Relaxed structures from a DFT study of interstitial Mn in C (Fd-3m)

They can include metastable forms and reference structures, such as a clean host or a free molecule. Learned potentials proposed many of the starting structures, and made any amorphous part.

A periodic cell (C280Mn, charge -2, net moment 1 μB), relaxed in r2SCAN with forces of up to 0.14 eV/Å left:
281
Lattice="0 -7.1195 10.6792 -7.1195 -10.6792 0 10.6792 0 -7.1195" pbc="T T T"
C 9.372 -1.391 -6.631
C 4.906 -7.563 -5.775
C 6.675 -5.782 -5.786
C 8.456 -4.009 -5.784
C 8.474 -0.478 -5.755
C 3.17 -9.34 -5.729
C 2.246 -10.238 -4.879
C 4.033 -8.455 -4.864
C 5.786 -6.672 -4.896
C 7.565 -4.896 -4.898
C 5.783 -3.111 -4.905
C 9.351 -3.135 -4.879
C 7.575 -1.349 -4.886
C 3.125 -11.126 -3.998
C 1.34 -9.343 -4.007
C 4.913 -9.346 -3.988
C 3.113 -7.561 -4.005
C 6.676 -7.566 -4.005
C 4.883 -5.781 -4.018
C 6.668 -4.003 -4.017
C 4.893 -2.223 -4.012
C 8.455 -2.234 -4.002
C 6.679 -0.446 -4.01
C 2.228 -12.008 -3.124
C 0.446 -10.228 -3.124
C 4.012 -10.238 -3.108
C 2.224 -8.454 -3.117
C 5.787 -8.46 -3.114
C 0.444 -6.673 -3.118
C 3.991 -6.675 -3.128
C 7.558 -6.677 -3.123
C 2.217 -4.894 -3.12
C 5.768 -4.895 -3.138
C 4.004 -3.118 -3.123
C 7.56 -3.114 -3.125
C 5.783 -1.331 -3.123
C 6.64 -5.786 -2.262
C 3.11 -12.889 -2.242
C -2.225 -11.123 -2.228
C 1.33 -11.114 -2.239
C 4.896 -11.131 -2.221
C -0.446 -9.341 -2.231
C 3.11 -9.347 -2.228
C 1.332 -7.564 -2.229
C 4.872 -7.568 -2.247
C -0.445 -5.785 -2.226
C 3.103 -5.784 -2.238
C 1.335 -4.007 -2.226
C 4.884 -4.006 -2.243
C 8.441 -3.999 -2.245
C 3.124 -2.236 -2.226
C 6.667 -2.219 -2.238
C 2.221 -13.762 -1.37
C 0.438 -11.993 -1.357
C 7.551 -8.476 -1.361
C 5.74 -6.683 -1.38
C 3.987 -4.9 -1.355
C 7.514 -4.893 -1.388
C 5.769 -3.109 -1.353
C 4.002 -12.016 -1.336
C -1.337 -10.227 -1.34
C 2.219 -10.234 -1.341
C 5.782 -10.244 -1.337
C -3.109 -8.452 -1.332
C 0.442 -8.453 -1.34
C 3.993 -8.461 -1.344
C -1.333 -6.674 -1.336
C 2.219 -6.677 -1.341
C 0.446 -4.899 -1.335
C 2.238 -3.134 -1.332
C 4.007 -1.337 -1.336
C 3.1 -14.658 -0.473
C 1.318 -12.869 -0.479
C -0.454 -11.113 -0.455
C 4.877 -9.36 -0.451
C 3.107 -7.569 -0.451
C 6.601 -7.588 -0.518
C 4.859 -5.788 -0.483
C 8.414 -5.76 -0.545
C 3.115 -4.016 -0.451
C 6.643 -3.993 -0.477
C 4.888 -2.22 -0.451
C 4.892 -12.908 -0.442
C -3.991 -11.129 -0.435
C 3.105 -11.127 -0.449
C -2.223 -9.34 -0.444
C 1.329 -9.344 -0.449
C -3.993 -7.56 -0.437
C -0.445 -7.564 -0.446
C -2.222 -5.783 -0.444
C 1.334 -5.789 -0.446
C -0.441 -4.012 -0.442
C 1.366 -2.261 -0.435
C 9.191 -4.703 0.238
C 7.441 -6.78 0.33
C 4.002 -13.794 0.447
C 0.397 -13.718 0.398
C -1.352 -11.994 0.439
C 2.215 -12.008 0.435
C 5.783 -12.018 0.443
C 0.44 -10.231 0.44
C 3.992 -10.244 0.439
C -1.333 -8.452 0.445
C 2.219 -8.457 0.441
C 5.752 -8.477 0.427
C -3.108 -6.672 0.447
C 0.445 -6.677 0.445
C 3.994 -6.679 0.434
C -1.331 -4.899 0.447
C 2.227 -4.905 0.445
C 5.73 -4.894 0.393
C 3.997 -3.116 0.44
C -6.592 -10.265 0.526
C -3.109 -10.23 0.453
C -4.859 -8.454 0.477
C 0.458 -3.138 0.457
C 2.244 -1.348 0.46
C 8.303 -7.676 1.187
C 1.266 -14.555 1.266
C -4 -12.91 1.338
C -0.478 -12.868 1.32
C 3.109 -12.903 1.331
C -2.231 -11.114 1.335
C 1.329 -11.119 1.33
C 4.885 -11.133 1.332
C 6.649 -9.369 1.329
C -0.447 -9.343 1.334
C 3.108 -9.348 1.331
C -2.22 -7.564 1.338
C 1.333 -7.568 1.335
C 4.883 -7.571 1.326
C -0.443 -5.789 1.338
C 3.112 -5.792 1.333
C 6.573 -5.763 1.292
C 1.341 -4.02 1.341
C 4.873 -3.999 1.321
C -5.735 -11.138 1.384
C -3.983 -9.342 1.357
C -0.433 -2.263 1.366
Mn 8.617 -5.881 1.496
C 10.441 -5.912 1.592
C 7.358 -4.706 2.071
C -1.371 -13.762 2.219
C 2.207 -13.791 2.208
C -6.658 -12.029 2.245
C -3.121 -12.009 2.229
C 0.436 -12.005 2.218
C 3.998 -12.016 2.22
C -1.335 -10.232 2.226
C 2.22 -10.234 2.222
C 5.772 -10.246 2.216
C -3.103 -8.456 2.234
C 0.443 -8.455 2.226
C 3.999 -8.458 2.219
C 7.547 -8.472 2.199
C -1.333 -6.677 2.226
C 2.224 -6.68 2.224
C 5.776 -6.667 2.216
C 0.449 -4.904 2.231
C 4 -4.898 2.221
C 2.229 -3.123 2.229
C 4.078 -15.554 2.28
C -4.867 -10.24 2.255
C 9.704 -6.668 2.583
C -0.474 -14.657 3.098
C 3.128 -14.678 3.126
C -5.778 -12.916 3.126
C -2.242 -12.89 3.108
C 1.329 -12.899 3.109
C 4.897 -12.899 3.116
C -3.995 -11.126 3.128
C -0.447 -11.121 3.114
C 3.111 -11.123 3.112
C 6.674 -11.125 3.112
C -2.22 -9.347 3.12
C 1.332 -9.344 3.116
C 4.895 -9.343 3.108
C 8.462 -9.35 3.111
C -0.445 -7.567 3.119
C 3.112 -7.567 3.115
C 6.701 -7.552 3.099
C -2.226 -5.787 3.113
C 1.336 -5.792 3.119
C 4.89 -5.787 3.114
C -0.444 -4.019 3.124
C 3.115 -4.011 3.116
C 1.593 -16.591 3.319
C -1.328 -15.576 3.996
C -3.116 -13.797 4.003
C 0.445 -13.793 3.999
C 4.008 -13.786 4.008
C -4.889 -12.022 4.013
C -1.338 -12.016 4
C 2.219 -12.011 4.001
C 5.785 -12.011 4.002
C -3.11 -10.245 4.007
C 0.442 -10.232 4.007
C 4.003 -10.23 4
C 7.568 -10.235 4
C -1.335 -8.458 4.008
C 2.222 -8.454 4.007
C 5.795 -8.446 3.994
C 0.446 -6.677 4.009
C 4.002 -6.675 4.005
C 7.629 -6.698 4.027
C -1.336 -4.9 4.005
C 2.224 -4.899 4.009
C 0.445 -3.122 4.01
C 2.28 -15.552 4.073
C -0.418 -16.464 4.882
C -2.222 -14.689 4.891
C 1.346 -14.672 4.902
C -4.004 -12.913 4.899
C -0.445 -12.904 4.889
C 3.112 -12.896 4.892
C -2.221 -11.133 4.892
C 1.332 -11.122 4.894
C 4.892 -11.12 4.889
C -4.004 -9.358 4.886
C -0.447 -9.343 4.901
C 3.113 -9.342 4.893
C 6.679 -9.343 4.888
C -2.23 -7.57 4.889
C 1.331 -7.565 4.904
C 4.901 -7.562 4.888
C -0.446 -5.79 4.896
C 3.111 -5.788 4.901
C 1.333 -4.014 4.902
C -3.113 -15.575 5.785
C 0.455 -15.57 5.78
C -4.896 -13.8 5.789
C -1.333 -13.797 5.781
C 2.222 -13.785 5.787
C -3.114 -12.022 5.784
C 0.442 -12.013 5.782
C 3.998 -12.01 5.776
C -1.339 -10.246 5.777
C 2.221 -10.232 5.783
C 4.007 -8.452 5.78
C 0.438 -8.448 5.8
C -1.342 -6.668 5.781
C 2.218 -6.674 5.798
C 5.797 -6.672 5.773
C 0.438 -4.899 5.794
C -2.219 -16.464 6.67
C -4.005 -14.688 6.679
C -0.442 -14.684 6.67
C -2.223 -12.908 6.673
C 1.333 -12.898 6.673
C -4.006 -11.132 6.673
C -0.445 -11.126 6.673
C 3.11 -11.122 6.669
C -2.228 -9.367 6.653
C 1.334 -9.344 6.681
C -0.458 -7.553 6.705
C 3.118 -7.567 6.678
C 1.325 -5.788 6.704
C -1.36 -8.471 7.55
C -3.111 -17.353 7.563
C -4.893 -15.574 7.575
C -1.333 -15.571 7.56
C -3.113 -13.794 7.565
C -1.334 -12.016 7.563
C -3.12 -10.245 7.558
C 0.442 -10.235 7.568
C 2.242 -8.471 7.574
C 0.472 -6.699 7.631
C -3.997 -16.465 8.461
C -5.77 -14.675 8.468
C -2.223 -14.682 8.454
C -4 -12.902 8.457
C -2.224 -11.126 8.453
C -0.446 -9.348 8.462
C 1.37 -7.599 8.474
C -4.884 -13.786 9.347
C -3.112 -12.013 9.343
C -1.331 -10.24 9.345
C -4.87 -17.361 9.363
C 0.491 -8.511 9.371
C -5.721 -16.461 10.29
C -0.326 -7.702 10.351

A periodic cell (C280Mn, net moment 1 μB), relaxed in r2SCAN:
281
Lattice="0 -7.1195 10.6792 -7.1195 -10.6792 0 10.6792 0 -7.1195" pbc="T T T"
C 9.34 -1.332 -6.673
C 4.03 -10.225 -6.643
C 3.123 -9.329 -5.757
C 4.899 -7.557 -5.776
C 6.677 -5.78 -5.785
C 8.454 -4 -5.79
C 8.454 -0.448 -5.771
C 2.224 -10.231 -4.883
C 4.007 -8.447 -4.882
C 5.785 -6.672 -4.896
C 7.565 -4.893 -4.898
C 5.789 -3.11 -4.896
C 9.342 -3.117 -4.894
C 7.565 -1.338 -4.888
C 3.111 -11.127 -4.001
C 1.33 -9.341 -3.997
C 4.89 -9.347 -4.006
C 3.106 -7.557 -4.001
C 6.671 -7.573 -4.017
C 4.886 -5.783 -4.012
C 6.673 -4.007 -4.006
C 4.899 -2.222 -4.002
C 8.452 -2.232 -3.999
C 6.674 -0.446 -3.999
C 2.221 -12.018 -3.113
C 0.442 -10.234 -3.111
C 3.998 -10.238 -3.115
C 2.219 -8.453 -3.112
C 5.775 -8.465 -3.13
C 0.443 -6.668 -3.106
C 3.991 -6.676 -3.123
C 7.56 -6.693 -3.137
C 2.228 -4.888 -3.106
C 5.773 -4.902 -3.128
C 4.01 -3.113 -3.11
C 7.565 -3.128 -3.108
C 5.787 -1.337 -3.11
C 6.644 -5.803 -2.257
C 3.108 -12.91 -2.224
C -2.223 -11.125 -2.221
C 1.33 -11.126 -2.225
C 4.884 -11.135 -2.229
C -0.446 -9.343 -2.222
C 3.103 -9.349 -2.227
C 1.332 -7.562 -2.221
C 4.864 -7.572 -2.25
C -0.446 -5.781 -2.221
C 3.113 -5.784 -2.223
C 1.341 -4.003 -2.221
C 4.897 -4.009 -2.223
C 8.452 -4.033 -2.218
C 3.119 -2.224 -2.222
C 6.677 -2.232 -2.22
C 5.735 -6.696 -1.374
C 7.543 -4.958 -1.36
C 2.218 -13.799 -1.333
C 0.444 -12.014 -1.336
C 3.998 -12.019 -1.334
C 5.771 -10.252 -1.347
C -1.335 -10.233 -1.333
C 2.217 -10.238 -1.336
C -3.111 -8.45 -1.33
C 0.444 -8.453 -1.333
C 3.986 -8.464 -1.344
C -1.334 -6.671 -1.332
C 2.222 -6.673 -1.333
C 0.446 -4.892 -1.333
C 4.005 -4.896 -1.332
C 2.227 -3.112 -1.331
C 5.794 -3.128 -1.328
C 4.009 -1.337 -1.332
C 8.346 -6.037 -0.65
C 4.862 -9.37 -0.454
C 6.543 -7.661 -0.543
C 3.138 -14.656 -0.449
C 1.331 -12.898 -0.447
C 4.902 -12.894 -0.441
C -4.001 -11.124 -0.442
C -0.446 -11.124 -0.445
C 3.104 -11.129 -0.445
C -2.223 -9.343 -0.444
C 1.332 -9.344 -0.446
C -3.996 -7.556 -0.438
C -0.445 -7.563 -0.445
C 3.109 -7.566 -0.448
C -2.222 -5.78 -0.444
C 1.334 -5.783 -0.445
C 4.89 -5.791 -0.444
C -0.445 -4.002 -0.446
C 3.114 -4.004 -0.444
C 6.688 -4.029 -0.433
C 1.335 -2.222 -0.445
C 4.897 -2.229 -0.442
C 7.597 -7.019 0.102
C 0.449 -13.773 0.448
C -1.337 -12.013 0.445
C 2.222 -12.01 0.448
C 5.787 -12.01 0.445
C -3.113 -10.234 0.445
C 0.445 -10.234 0.444
C 3.989 -10.246 0.441
C -1.333 -8.454 0.444
C 2.223 -8.454 0.443
C 5.734 -8.493 0.422
C -3.11 -6.67 0.447
C 0.446 -6.674 0.444
C 4.001 -6.675 0.443
C -1.334 -4.891 0.444
C 2.224 -4.894 0.445
C 0.443 -3.113 0.444
C 3.997 -3.109 0.448
C 2.224 -1.332 0.447
C 4.029 -13.765 0.456
C -4.88 -8.446 0.46
C 5.774 -4.883 0.462
C 9.489 -4.687 0.569
C 8.346 -7.768 1.084
Mn 8.409 -5.914 1.207
C -4.012 -12.902 1.334
C -0.45 -12.892 1.341
C -5.777 -11.122 1.348
C -2.227 -11.128 1.329
C 1.334 -11.118 1.338
C 4.889 -11.125 1.335
C 6.644 -9.371 1.317
C -3.999 -9.344 1.338
C -0.444 -9.346 1.33
C 3.112 -9.343 1.334
C -2.222 -7.565 1.332
C 1.336 -7.564 1.332
C 4.89 -7.562 1.328
C -0.445 -5.784 1.332
C 3.114 -5.783 1.334
C 1.332 -4.005 1.334
C 4.878 -3.987 1.34
C -0.449 -2.226 1.335
C 1.362 -14.553 1.378
C 3.123 -12.879 1.352
C 10.353 -5.732 1.388
C 6.574 -5.643 1.478
C -1.351 -13.769 2.238
C -6.678 -12.015 2.227
C -3.123 -12.015 2.22
C 0.444 -12.001 2.232
C 4.009 -12 2.232
C -4.892 -10.236 2.229
C -1.335 -10.241 2.214
C 2.226 -10.228 2.226
C 5.775 -10.241 2.217
C -3.112 -8.461 2.219
C 0.448 -8.456 2.219
C 7.545 -8.477 2.165
C 4.005 -8.449 2.223
C -1.333 -6.677 2.219
C 2.228 -6.674 2.222
C 5.774 -6.656 2.24
C 0.445 -4.897 2.223
C 3.997 -4.89 2.231
C 2.219 -3.116 2.225
C 0.342 -15.459 2.34
C 4.059 -15.528 2.273
C 2.231 -13.731 2.281
C 9.489 -6.551 2.436
C -5.791 -12.909 3.116
C -2.236 -12.896 3.116
C 4.901 -12.89 3.123
C -4.01 -11.136 3.106
C -0.446 -11.12 3.115
C 3.119 -11.109 3.122
C 6.675 -11.118 3.112
C -2.223 -9.363 3.095
C 1.338 -9.341 3.114
C 4.899 -9.336 3.111
C 8.454 -9.335 3.091
C -0.441 -7.572 3.102
C 3.116 -7.561 3.115
C 6.69 -7.55 3.094
C -2.226 -5.79 3.107
C 1.339 -5.787 3.109
C 4.878 -5.778 3.137
C -0.448 -4.01 3.113
C 3.108 -4.004 3.118
C 1.363 -16.422 3.249
C -0.47 -14.608 3.193
C 3.123 -14.649 3.15
C 1.335 -12.863 3.151
C -1.352 -15.558 4.036
C -3.122 -13.793 4.008
C 4.013 -13.773 4.023
C -4.902 -12.022 4.003
C -1.339 -12.014 4.003
C 2.228 -11.988 4.025
C 5.79 -12.005 4.008
C -3.12 -10.259 3.981
C 0.449 -10.232 4.004
C 4.011 -10.223 4.006
C 7.567 -10.225 3.995
C -1.333 -8.483 3.972
C 2.23 -8.452 4.004
C 5.796 -8.444 3.996
C 0.456 -6.679 3.992
C 3.998 -6.669 4.015
C 7.57 -6.671 4.032
C -1.333 -4.906 4.001
C 2.222 -4.896 4.007
C 0.439 -3.121 4.006
C 2.23 -15.518 4.07
C 0.44 -13.747 4.052
C -2.22 -7.617 4.836
C -0.452 -16.455 4.912
C -2.237 -14.677 4.913
C 1.332 -14.647 4.935
C -4.01 -12.909 4.895
C -0.448 -12.88 4.921
C 3.116 -12.885 4.909
C -2.227 -11.14 4.879
C 1.339 -11.109 4.908
C 4.898 -11.115 4.896
C -4.018 -9.384 4.856
C -0.442 -9.354 4.883
C 3.121 -9.338 4.897
C 6.679 -9.338 4.89
C 1.342 -7.566 4.89
C 4.899 -7.558 4.895
C -0.432 -5.799 4.876
C 3.111 -5.782 4.903
C 1.332 -4.008 4.897
C -3.136 -8.525 5.713
C -1.303 -6.731 5.709
C -3.121 -15.57 5.796
C 0.441 -15.563 5.802
C -4.897 -13.795 5.788
C -1.34 -13.785 5.798
C 2.222 -13.772 5.805
C -3.118 -12.021 5.78
C 0.447 -12 5.801
C 4.006 -12.004 5.788
C -1.334 -10.262 5.759
C 2.232 -10.225 5.792
C 0.458 -8.46 5.777
C 4.011 -8.45 5.786
C 2.226 -6.673 5.788
C 5.783 -6.671 5.794
C 0.446 -4.902 5.785
C -2.22 -9.399 6.623
C -2.227 -16.461 6.682
C -4.006 -14.68 6.683
C -0.449 -14.677 6.686
C -2.228 -12.901 6.68
C 1.336 -12.891 6.69
C -4.009 -11.133 6.666
C -0.442 -11.123 6.677
C 3.119 -11.117 6.681
C 1.344 -9.342 6.677
C -0.432 -7.582 6.656
C 3.119 -7.561 6.678
C 1.339 -5.782 6.678
C -3.119 -10.251 7.547
C -1.302 -8.527 7.51
C -3.113 -17.352 7.571
C -4.89 -15.567 7.573
C -1.337 -15.571 7.572
C -3.115 -13.789 7.571
C -1.335 -12.012 7.567
C 0.457 -10.239 7.567
C 2.231 -8.452 7.569
C 0.457 -6.668 7.572
C -0.43 -9.357 8.444
C -4.001 -16.459 8.461
C -5.759 -14.656 8.47
C -2.225 -14.68 8.46
C -3.998 -12.894 8.459
C -2.224 -11.124 8.451
C 1.342 -7.561 8.459
C -3.11 -12.008 9.345
C -1.33 -10.233 9.336
C 0.449 -8.452 9.341
C -4.887 -17.349 9.353
C -4.879 -13.776 9.354
C -5.758 -16.451 10.262
C -0.42 -7.568 10.265

A periodic cell (C128Mn, charge +2, net moment 1 μB), relaxed in HSE06:
129
Lattice="7.1195 -7.1195 0 7.1195 0 7.1195 0 -7.1195 7.1195" pbc="T T T"
C 3.111 -2.224 1.331
C 1.33 -0.444 1.33
C 6.689 -5.778 1.361
C 4.897 -3.991 1.353
C 7.558 -8.452 2.223
C 5.787 -6.674 2.236
C 4.005 -4.894 2.232
C 2.223 -3.114 2.228
C 3.038 -0.492 3.035
C 6.677 -7.562 3.119
C 4.898 -5.783 3.12
C 8.453 -5.785 3.116
C 3.115 -4.008 3.114
C 6.679 -4.007 3.118
C 4.904 -2.26 3.088
C 1.328 -2.225 3.111
C 7.573 -10.221 4.006
C 9.322 -8.469 4
C 5.784 -8.449 4.005
C 4.006 -6.673 4.006
C 7.563 -6.672 4.007
C 2.229 -4.894 4.006
C 5.786 -4.895 4.007
C 4.002 -3.127 3.999
C 4.794 -0.658 4.712
C 6.679 -9.334 4.892
C 4.897 -7.56 4.895
C 8.453 -7.557 4.894
C 3.119 -5.784 4.894
C 6.675 -5.783 4.896
C 1.349 -3.993 4.895
C 4.896 -4.008 4.892
C 8.438 -3.989 4.896
C 3.094 -2.249 4.888
C 6.688 -2.24 4.89
C 10.084 -5.645 5.034
C 7.603 -11.98 5.806
C 5.788 -10.217 5.793
C 9.341 -10.237 5.783
C 11.1 -8.491 5.762
C 4.005 -8.448 5.783
C 7.567 -8.449 5.784
C 2.23 -6.672 5.785
C 5.786 -6.673 5.783
C 9.316 -6.662 5.814
C 4.006 -4.895 5.782
C 7.556 -4.891 5.788
C 5.785 -3.119 5.78
C 6.683 -11.111 6.684
C 4.895 -9.335 6.677
C 8.46 -9.339 6.672
C 3.117 -7.563 6.671
C 6.679 -7.562 6.67
C 10.241 -7.559 6.668
C 1.353 -5.78 6.683
C 4.896 -5.785 6.669
C 8.435 -5.78 6.696
C 3.119 -4.005 6.671
C 6.672 -4.002 6.674
C 10.199 -3.929 6.749
C 4.895 -2.229 6.664
C 8.449 -2.215 6.676
C 6.712 -0.484 6.705
C 12.077 -5.811 6.84
C 7.583 -13.784 7.585
C 5.802 -11.976 7.615
C 9.35 -12.01 7.565
C 4.005 -10.209 7.588
C 7.572 -10.225 7.567
C 11.124 -10.234 7.558
C 5.792 -8.458 7.553
C 9.351 -8.452 7.562
C 12.897 -8.464 7.572
C 2.222 -8.449 7.561
C 4.006 -6.676 7.554
C 7.565 -6.674 7.565
C 11.122 -6.688 7.603
C 5.785 -4.896 7.557
C 9.329 -4.889 7.588
C 7.56 -3.113 7.564
C 4.902 -7.579 8.427
C 3.11 -5.789 8.441
C 6.69 -5.786 8.437
C 4.897 -4.004 8.444
C 8.461 -11.122 8.456
C 6.682 -9.343 8.452
C 10.241 -9.344 8.451
C 8.462 -7.563 8.451
C 12.017 -7.575 8.473
C 10.232 -5.783 8.47
C 8.452 -3.999 8.46
C 6.673 -2.224 8.451
C 9.32 -13.792 9.321
C 11.116 -12.023 9.324
C 5.792 -10.242 9.339
C 9.349 -10.235 9.341
C 12.899 -10.223 9.331
C 4.007 -8.485 9.306
C 7.579 -8.458 9.339
C 11.123 -8.455 9.348
C 5.823 -6.701 9.294
C 9.345 -6.675 9.348
C 7.574 -4.896 9.334
C 7.573 -12.01 9.354
C 4.925 -5.823 10.105
C 10.236 -11.128 10.233
C 8.462 -9.346 10.233
C 12.015 -9.333 10.227
C 6.692 -7.576 10.226
C 10.237 -7.562 10.236
C 8.463 -5.783 10.233
C 6.707 -3.968 10.199
C 4.042 -6.969 10.901
C 9.32 -11.999 11.121
C 12.996 -11.942 11.058
C 7.567 -10.235 11.124
C 11.109 -10.207 11.107
C 5.823 -8.517 11.091
C 9.345 -8.45 11.122
C 7.584 -6.681 11.125
Mn 11.931 -13.042 12.027
C 12.001 -11.033 11.999
C 10.228 -9.329 12.015
C 8.465 -7.567 12.017
C 6.784 -5.746 12.026
C 9.323 -10.206 12.908
C 7.572 -8.461 12.898
C 10.948 -11.874 12.966
C 13.06 -13.728 13.134

A periodic cell (C128Mn, charge +1), relaxed in HSE06:
129
Lattice="7.1195 -7.1195 0 7.1195 0 7.1195 0 -7.1195 7.1195" pbc="T T T"
C 4.898 -3.995 1.348
C 3.113 -2.225 1.336
C 1.332 -0.448 1.334
C 6.691 -5.779 1.357
C 7.557 -8.458 2.225
C 5.788 -6.676 2.233
C 4.007 -4.894 2.23
C 2.22 -3.117 2.229
C 6.675 -7.564 3.118
C 4.898 -5.785 3.118
C 8.445 -5.783 3.108
C 3.117 -4.008 3.115
C 6.677 -4.006 3.115
C 1.325 -2.229 3.116
C 4.902 -2.249 3.095
C 3.039 -0.484 3.058
C 7.568 -10.228 4.01
C 5.782 -8.45 4.004
C 9.32 -8.467 4.002
C 4.006 -6.673 4.005
C 7.561 -6.672 4.005
C 2.229 -4.894 4.007
C 5.785 -4.895 4.005
C 4.003 -3.124 4
C 4.806 -0.607 4.733
C 6.675 -9.336 4.895
C 4.896 -7.561 4.894
C 8.451 -7.556 4.894
C 3.12 -5.784 4.895
C 6.674 -5.783 4.894
C 1.35 -3.994 4.899
C 4.897 -4.008 4.892
C 8.435 -3.988 4.89
C 3.098 -2.243 4.889
C 6.686 -2.237 4.891
C 10.083 -5.635 4.995
C 7.609 -11.981 5.811
C 5.777 -10.21 5.798
C 9.344 -10.234 5.782
C 11.104 -8.48 5.754
C 4.003 -8.447 5.783
C 7.565 -8.448 5.784
C 2.232 -6.674 5.786
C 5.785 -6.673 5.782
C 9.32 -6.651 5.804
C 4.007 -4.895 5.783
C 7.556 -4.891 5.786
C 5.785 -3.118 5.78
C 6.68 -11.11 6.684
C 4.893 -9.333 6.681
C 8.461 -9.337 6.671
C 3.117 -7.564 6.673
C 6.678 -7.562 6.671
C 10.249 -7.552 6.66
C 1.357 -5.78 6.688
C 4.897 -5.786 6.67
C 8.439 -5.781 6.691
C 3.119 -4.005 6.671
C 6.673 -4.005 6.673
C 10.203 -3.946 6.745
C 4.896 -2.229 6.663
C 8.453 -2.225 6.677
C 6.726 -0.505 6.706
C 12.145 -5.864 6.834
C 7.587 -13.795 7.584
C 5.801 -11.984 7.607
C 9.35 -12.013 7.565
C 4.003 -10.215 7.587
C 7.569 -10.223 7.566
C 11.124 -10.236 7.557
C 2.223 -8.454 7.563
C 5.787 -8.457 7.555
C 12.903 -8.473 7.573
C 9.353 -8.447 7.556
C 4.006 -6.678 7.555
C 7.566 -6.673 7.564
C 11.145 -6.694 7.593
C 5.786 -4.898 7.56
C 9.333 -4.893 7.586
C 7.561 -3.12 7.567
C 10.241 -9.342 8.447
C 4.902 -7.582 8.43
C 3.106 -5.79 8.44
C 6.688 -5.79 8.441
C 4.895 -4.012 8.447
C 8.458 -11.122 8.452
C 6.679 -9.342 8.453
C 8.464 -7.561 8.45
C 12.019 -7.581 8.472
C 10.243 -5.785 8.461
C 8.452 -4.007 8.463
C 6.672 -2.233 8.455
C 9.319 -13.796 9.325
C 7.568 -12.012 9.349
C 11.111 -12.033 9.322
C 5.788 -10.24 9.341
C 9.347 -10.233 9.335
C 12.896 -10.233 9.337
C 4 -8.478 9.317
C 7.577 -8.456 9.34
C 11.126 -8.456 9.345
C 5.819 -6.701 9.297
C 9.35 -6.674 9.346
C 7.57 -4.901 9.341
C 4.879 -5.881 10.102
C 10.232 -11.126 10.225
C 8.461 -9.344 10.232
C 12.012 -9.333 10.223
C 6.69 -7.573 10.23
C 10.239 -7.562 10.234
C 8.463 -5.785 10.237
C 6.695 -3.988 10.213
C 4.056 -6.917 10.9
C 9.307 -11.996 11.102
C 12.977 -11.937 11.096
C 7.562 -10.232 11.122
C 11.104 -10.194 11.096
C 5.816 -8.499 11.101
C 9.344 -8.448 11.122
C 7.585 -6.683 11.135
Mn 11.961 -12.966 12.048
C 11.971 -11.004 12.009
C 10.224 -9.325 12.01
C 8.466 -7.57 12.017
C 6.795 -5.77 12.074
C 10.908 -11.833 12.885
C 9.323 -10.21 12.907
C 7.58 -8.473 12.903
C 13.086 -13.744 13.132
